Mg6S3SeTe2 (Pmm2)

This crystal was built from Zn6S3SeTe2 (Pmm2; itself made from ZnS by substitution) by replacing Zn by Mg.

Method
We optimised the atoms and lattice with plane-wave PBEsol in VASP, keeping the symmetry. We then ran the hybrid HSE06@PBE (GPAW) on the result. For comparison we relaxed it with the machine-learned potential MACE-MPA-0.

Computing times, on virtual CPUs of a shared server
Method | k-points | One run
PBEsol (VASP) | 7×7×2 | not given
HSE06@PBE (GPAW) | 4×4×1 | 2.3 min on 4 CPUs
MACE-MPA-0 | n/a | under 1 s on 1 CPU
One run is the wall time to compute the 12-atom cell from scratch, at fixed geometry with those k-points, plus any analysis of its bands, orbitals and charges, which differs between methods.

Spin-orbit coupling is left out of the properties listed below, though the crystal holds Te. The formation energy's elemental references include the S8 molecule.

Structure
The crystal is orthorhombic (Pmm2). Its primitive cell in JSON:
{"lattice_angstrom": [[0.0, -4.246, 0.0], [-4.2475, 0.0, 0.0], [0.0, 0.0, -17.5314]], "species": ["S", "S", "S", "Mg", "Mg", "Mg", "Mg", "Mg", "Mg", "Se", "Te", "Te"], "fractional": [[0.0, 0.5, 0.7521], [0.0, 0.5, 0.407], [0.5, 0.0, 0.263], [0.0, 0.0, 0.9915], [0.5, 0.5, 0.8252], [0.0, 0.0, 0.6782], [0.5, 0.5, 0.4807], [0.0, 0.0, 0.3351], [0.5, 0.5, 0.1895], [0.5, 0.0, 0.9079], [0.5, 0.0, 0.5794], [0.0, 0.5, 0.0905]]}

Stability
At 0 K, MACE-MPA-0 finds no imaginary vibration in a supercell of 48 atoms.

Properties
Property | PBEsol | HSE06@PBE | MACE-MPA-0
Band gap (eV) | 1.82 | 2.70 | n/a
Formation energy (eV/atom) | −1.149 | n/a | −1.191
Volume per atom (Å³) | 26.35 | n/a | 27.49
Bulk modulus (GPa) | n/a | n/a | 47

In PBEsol the gap is indirect; the valence edge is mainly Te p; the conduction edge is mainly Mg s and S s.